Relaxed structures: Cs3AuGe4

In Cs3AuGe4, every Cs atom was replaced by K or Rb. Each began in the structure of Cs3AuGe4, and the atoms and the lattice relaxed within its symmetry.

Cs3AuGe4 (Pmmn), relaxed in LDA (SIESTA):
{"group": "Pmmn", "origin": 2, "cell": {"a": 6.918, "b": 12.644, "c": 6.087}, "sites": [["Au", "2b", 0.25, 0.75, 0.6976], ["Cs", "2a", 0.25, 0.25, 0.4353], ["Cs", "4e", 0.25, 0.0151, 0.841], ["Ge", "4e", 0.25, 0.6406, 0.3334], ["Ge", "4f", 0.0515, 0.75, 0.0639]]}

K3AuGe4 (Pmmn), relaxed in LDA (SIESTA):
{"group": "Pmmn", "origin": 2, "cell": {"a": 6.406, "b": 11.592, "c": 6.033}, "sites": [["Au", "2b", 0.25, 0.75, 0.6865], ["Ge", "4e", 0.25, 0.6303, 0.3223], ["Ge", "4f", 0.0333, 0.75, 0.0527], ["K", "2a", 0.25, 0.25, 0.4331], ["K", "4e", 0.25, 0.0119, 0.8298]]}

Rb3AuGe4 (Pmmn), relaxed in r2SCAN (VASP):
{"group": "Pmmn", "origin": 2, "cell": {"a": 6.94, "b": 12.482, "c": 6.132}, "sites": [["Au", "2b", 0.25, 0.75, 0.6906], ["Ge", "4e", 0.25, 0.64, 0.3277], ["Ge", "4f", 0.0539, 0.75, 0.0578], ["Rb", "2a", 0.25, 0.25, 0.4293], ["Rb", "4e", 0.25, 0.015, 0.8341]]}

Rb3AuGe4 (Pmmn), relaxed in LDA (SIESTA):
{"group": "Pmmn", "origin": 2, "cell": {"a": 6.644, "b": 12.128, "c": 6.067}, "sites": [["Au", "2b", 0.25, 0.75, 0.6914], ["Ge", "4e", 0.25, 0.6359, 0.327], ["Ge", "4f", 0.0421, 0.75, 0.0574], ["Rb", "2a", 0.25, 0.25, 0.4334], ["Rb", "4e", 0.25, 0.0135, 0.8322]]}

Rb3AuGe4 (Pmmn), held on the lattice of Cs3AuGe4, relaxed in r2SCAN (VASP):
{"group": "Pmmn", "origin": 2, "cell": {"a": 7.264, "b": 13.146, "c": 6.158}, "sites": [["Au", "2b", 0.25, 0.75, 0.6905], ["Ge", "4e", 0.25, 0.6458, 0.3269], ["Ge", "4f", 0.0608, 0.75, 0.0556], ["Rb", "2a", 0.25, 0.25, 0.4302], ["Rb", "4e", 0.25, 0.0092, 0.8337]]}

Rb3AuGe4 (Pmmn), held on the lattice of Cs3AuGe4, relaxed in PBEsol (VASP):
{"group": "Pmmn", "origin": 2, "cell": {"a": 7.112, "b": 12.951, "c": 6.104}, "sites": [["Au", "2b", 0.25, 0.75, 0.6916], ["Ge", "4e", 0.25, 0.644, 0.3286], ["Ge", "4f", 0.0559, 0.75, 0.0556], ["Rb", "2a", 0.25, 0.25, 0.4305], ["Rb", "4e", 0.25, 0.01, 0.8346]]}

Rb3AuGe4 (Pmmn), held on the lattice of Cs3AuGe4, relaxed in LDA (SIESTA):
{"group": "Pmmn", "origin": 2, "cell": {"a": 6.918, "b": 12.644, "c": 6.088}, "sites": [["Au", "2b", 0.25, 0.75, 0.6933], ["Ge", "4e", 0.25, 0.6406, 0.3286], ["Ge", "4f", 0.0486, 0.75, 0.0577], ["Rb", "2a", 0.25, 0.25, 0.4324], ["Rb", "4e", 0.25, 0.0108, 0.8324]]}
